Computed properties of LaAuSO2 (P21)

This crystal was built from LaAuO3 (P21/m) by replacing 33.3% of the O by S in an ordered pattern.

How was it computed?
The geometry is from r2SCAN (our DFT code, 500 eV cutoff) under symmetry constraints. Single-point runs followed with the hybrid HSE06 (our DFT code). Values from PBEsol (our DFT code) follow a separate relaxation.

Computing times, on virtual CPUs of a shared AMD EPYC server
Method | k-points | One run
r2SCAN (our DFT code) | 7×4×4 | 1.7 min on 1 CPU
PBEsol (our DFT code) | 7×4×4 | 59 s on 1 CPU
HSE06 (our DFT code) | 4×2×2 | 87 s on 1 CPU
One run is the wall time to compute the 10-atom cell from scratch, at fixed geometry with those k-points, plus any analysis of its bands, orbitals and charges, which differs between methods.

The formation energy's elemental references include the S8 molecule.

Where are the atoms?
The crystal is monoclinic (P21). Its primitive cell in extended XYZ format, in Å:
10
Lattice="4.0452 0 -0.2176 0 6.7942 0 -2.0852 0 7.5284" pbc="T T T"
O 0.877 5.17 7.207
O 1.083 1.773 0.104
O -0.201 0.198 1.965
O 2.161 3.595 5.346
S 2.146 0.068 4.939
S -0.186 3.465 2.372
La 0.092 4.662 4.966
La 1.868 1.265 2.345
Au 0.03 3.491 0.068
Au 1.93 0.094 7.243

What is known of its stability?
At 0 K, r2SCAN finds no imaginary vibration at the zone centre, though PBEsol finds almost no stiffness against one strain. Its r2SCAN energy of mixing from LaAuO3 and LaAuS3 in the P21/m structure is +196 meV/atom.

What does the calculation predict?
Property | r2SCAN | HSE06 | PBEsol
Band gap (eV) | 1.41 | 2.25 | 1.13
Formation energy (eV/atom) | −1.610 | n/a | −1.469
Volume per atom (Å³) | 20.38 | n/a | 19.88
Mean static permittivity | 12.4 | n/a | 13.1
Harmonic-mean electron mass (m_e) | n/a | n/a | 0.905

In r2SCAN the gap is indirect; the valence edge is mainly S p. Local-orbital optB88-vdW in the program SIESTA has no result, as it relaxes the crystal to another structure.